Relaxed structures: BaSiO3

In BaSiO3, one Si atom in 8 was replaced by Ga or Ge. All runs used one cell of 40 atoms, in which the atoms and the lattice relaxed.

BaSiO3 (P212121), relaxed in r2SCAN+rVV10:
{"group": "P2_12_12_1", "cell": {"a": 4.573, "b": 5.592, "c": 12.348}, "sites": [["Ba", "4a", 0.2275, 0.6881, 0.6427], ["O", "4a", 0.1839, 0.7808, 0.0447], ["O", "4a", 0.2395, 0.1081, 0.3328], ["O", "4a", 0.2396, 0.5743, 0.4023], ["Si", "4a", 0.1715, 0.2984, 0.4261]]}

Ga substituting for Si in BaSiO3 (P212121), 1 in 8, spin-polarized, relaxed in HSE06:
40
Lattice="4.5727 5.6244 0.0291 4.6082 -5.6533 0.0068 -4.6395 -0.0108 -12.6405" pbc="T T T"
O 1.425 -1.451 -12.109
Si 3.046 -1.625 -11.768
O 1.487 3.894 -11.815
O -1.267 2.45 -11.688
Si -1.456 -1.741 -11.569
O -1.078 -3.238 -11.151
Ba 0.981 1.144 -10.867
Ba 1.066 -4.669 -10.77
O 3.36 -0.733 -10.475
O -1.123 -0.598 -10.492
O 1.196 -3.535 -8.416
O 1.073 2.07 -8.411
Ba -1.037 -1.834 -8.177
Ba 3.509 -1.814 -8.121
O 5.751 -0.501 -7.5
O 1.172 -0.504 -7.445
Si 1.47 -4.579 -7.235
Si 1.422 1.063 -7.222
O -1.535 1.186 -6.824
O 3.037 1.254 -6.848
O 0.758 1.51 -5.762
O 5.33 1.51 -5.774
Si 3.756 -3.991 -5.382
Si 3.716 1.641 -5.38
O 3.481 -2.432 -5.144
O 3.437 3.176 -5.012
Ba 1.242 -1.132 -4.604
Ba 5.779 -1.098 -4.513
O 3.432 -4.993 -4.176
O 3.41 0.585 -4.218
O 1.187 -2.314 -2.289
O 5.674 -2.121 -2.095
Ba 3.429 1.991 -1.944
Ba 3.244 -3.92 -1.841
O 5.517 0.458 -1.224
O 1.234 0.592 -1.09
Ga 0.975 -1.26 -0.879
Si 5.322 -1.102 -0.911
O 3.73 -1.372 -0.472
O 3.748 4.685 -0.521

Ga substituting for Si in BaSiO3 (P212121), 1 in 8, spin-polarized, relaxed in PBEsol:
40
Lattice="4.5419 5.5623 0.0097 4.5689 -5.5842 0.012 -4.585 0.0133 -12.5182" pbc="T T T"
O 1.363 -1.557 -11.947
O 1.417 3.91 -11.72
Si 3.014 -1.634 -11.634
Si -1.487 -1.707 -11.489
O -1.235 2.381 -11.419
O -1.118 -3.242 -11.162
Ba 0.998 1.111 -10.755
Ba 1.061 -4.577 -10.739
O -1.103 -0.603 -10.374
O 3.313 -0.645 -10.396
O 1.197 -3.453 -8.369
O 1.115 2.105 -8.345
Ba -1.031 -1.783 -8.053
Ba 3.497 -1.779 -8.051
O 1.174 -0.496 -7.383
O 5.719 -0.497 -7.437
Si 1.487 -4.501 -7.185
Si 1.453 1.076 -7.16
O -1.453 1.17 -6.814
O 3.089 1.217 -6.816
O 0.818 1.538 -5.679
O 5.37 1.545 -5.711
Si 3.75 -3.902 -5.338
Si 3.739 1.667 -5.338
O 3.465 -2.324 -5.168
O 3.441 3.226 -5.061
Ba 1.255 -1.07 -4.541
Ba 5.767 -1.048 -4.504
O 3.432 0.623 -4.154
O 3.413 -4.897 -4.12
O 1.168 -2.305 -2.27
O 5.618 -2.066 -2.122
Ba 3.335 1.884 -1.835
Ba 3.318 -3.917 -1.726
O 5.53 0.484 -1.078
O 1.195 0.666 -1.127
Ga 0.935 -1.124 -0.922
Si 5.276 -1.096 -0.885
O 3.62 4.478 -0.583
O 3.652 -1.323 -0.514

Ga substituting for Si in BaSiO3 (P212121), 1 in 8, spin-polarized, relaxed in r2SCAN:
40
Lattice="4.5655 5.6076 0.0302 4.6119 -5.6454 0.012 -4.6466 -0.0019 -12.5713" pbc="T T T"
O 1.39 -1.493 -12.021
O 1.439 3.893 -11.752
Si 3.017 -1.625 -11.683
O -1.276 2.449 -11.569
Si -1.497 -1.717 -11.508
O -1.105 -3.213 -11.088
Ba 0.981 1.134 -10.794
Ba 1.056 -4.643 -10.727
O 3.326 -0.686 -10.423
O -1.155 -0.565 -10.442
O 1.217 -3.49 -8.367
O 1.104 2.111 -8.355
Ba -1.051 -1.821 -8.128
Ba 3.51 -1.797 -8.062
O 5.75 -0.485 -7.475
O 1.159 -0.484 -7.431
Si 1.492 -4.551 -7.2
Si 1.439 1.075 -7.186
O -1.511 1.185 -6.801
O 3.062 1.215 -6.817
O 0.782 1.524 -5.721
O 5.352 1.517 -5.729
Si 3.776 -3.988 -5.345
Si 3.732 1.627 -5.348
O 3.482 -2.433 -5.099
O 3.43 3.165 -5.006
Ba 1.231 -1.129 -4.578
Ba 5.791 -1.098 -4.481
O 3.459 -5.011 -4.153
O 3.427 0.567 -4.188
O 1.156 -2.34 -2.274
O 5.655 -2.15 -2.077
Ba 3.386 1.915 -1.887
Ba 3.292 -3.926 -1.802
O 5.539 0.437 -1.197
O 1.185 0.603 -1.093
Ga 0.967 -1.225 -0.898
Si 5.311 -1.121 -0.898
O 3.705 -1.356 -0.481
O 3.705 4.629 -0.537

Ga substituting for Si in BaSiO3 (P212121), 1 in 8, spin-polarized, relaxed in r2SCAN+rVV10:
40
Lattice="4.5471 5.5809 0.0289 4.5902 -5.6159 0.0155 -4.6298 0.002 -12.4545" pbc="T T T"
O 1.346 -1.503 -11.896
Si 2.978 -1.611 -11.568
O 1.398 3.888 -11.623
Si -1.517 -1.697 -11.4
O -1.282 2.438 -11.436
O -1.118 -3.198 -11.013
Ba 0.969 1.127 -10.691
Ba 1.038 -4.609 -10.626
O -1.164 -0.551 -10.332
O 3.284 -0.649 -10.325
O 1.222 -3.443 -8.287
O 1.122 2.134 -8.281
Ba -1.045 -1.796 -8.035
Ba 3.501 -1.78 -7.99
O 1.16 -0.471 -7.375
O 5.729 -0.472 -7.416
Si 1.502 -4.515 -7.134
Si 1.454 1.084 -7.124
O -1.474 1.172 -6.753
O 3.082 1.202 -6.766
O 0.81 1.535 -5.654
O 5.36 1.523 -5.656
Si 3.777 -3.97 -5.286
Si 3.735 1.616 -5.29
O 3.468 -2.42 -5.037
O 3.42 3.149 -4.947
Ba 1.229 -1.119 -4.53
Ba 5.772 -1.091 -4.435
O 3.464 -5.008 -4.108
O 3.427 0.545 -4.141
O 1.137 -2.353 -2.252
O 5.604 -2.164 -2.061
Ba 3.358 1.898 -1.863
Ba 3.28 -3.912 -1.769
O 5.518 0.432 -1.194
O 1.175 0.599 -1.107
Ga 0.943 -1.22 -0.892
Si 5.266 -1.121 -0.894
O 3.657 4.598 -0.552
O 3.652 -1.322 -0.491

Ge substituting for Si in BaSiO3 (P212121), 1 in 8, relaxed in HSE06:
40
Lattice="4.5848 5.6426 0.0099 4.5888 -5.6459 -0.0026 -4.5968 -0.0123 -12.6051" pbc="T T T"
O 1.459 -1.582 -12.075
O 1.502 3.994 -11.931
Si 3.074 -1.72 -11.694
Si -1.447 -1.744 -11.623
O -1.222 2.374 -11.419
O -1.149 -3.289 -11.342
Ba 1.061 -4.618 -10.783
Ba 1.042 1.057 -10.817
O -1.113 -0.69 -10.468
O 3.393 -0.692 -10.511
O 1.174 -3.502 -8.401
O 1.136 2.119 -8.408
Ba -1.046 -1.787 -8.099
Ba 3.535 -1.804 -8.132
O 1.201 -0.463 -7.476
O 5.761 -0.452 -7.505
Si 1.467 -4.547 -7.226
Si 1.464 1.098 -7.224
O 3.078 -4.436 -6.828
O 3.075 1.262 -6.84
O 0.785 1.535 -5.769
O 5.365 1.548 -5.768
Si 3.763 -3.951 -5.392
Si 3.752 1.696 -5.385
O 3.497 -2.385 -5.175
O 3.48 3.251 -5.105
Ba 1.264 -1.081 -4.597
Ba 5.817 -1.052 -4.518
O 3.444 -4.944 -4.18
O 3.436 0.667 -4.202
O 1.203 -2.184 -2.213
O 5.681 -2.093 -2.124
Ba 3.342 -3.892 -1.783
Ba 3.344 1.829 -1.828
O 5.629 0.464 -1.139
O 1.15 0.582 -1.111
Ge 0.889 -1.104 -0.921
Si 5.366 -1.101 -0.909
O 3.727 4.392 -0.556
O 3.754 -1.291 -0.508
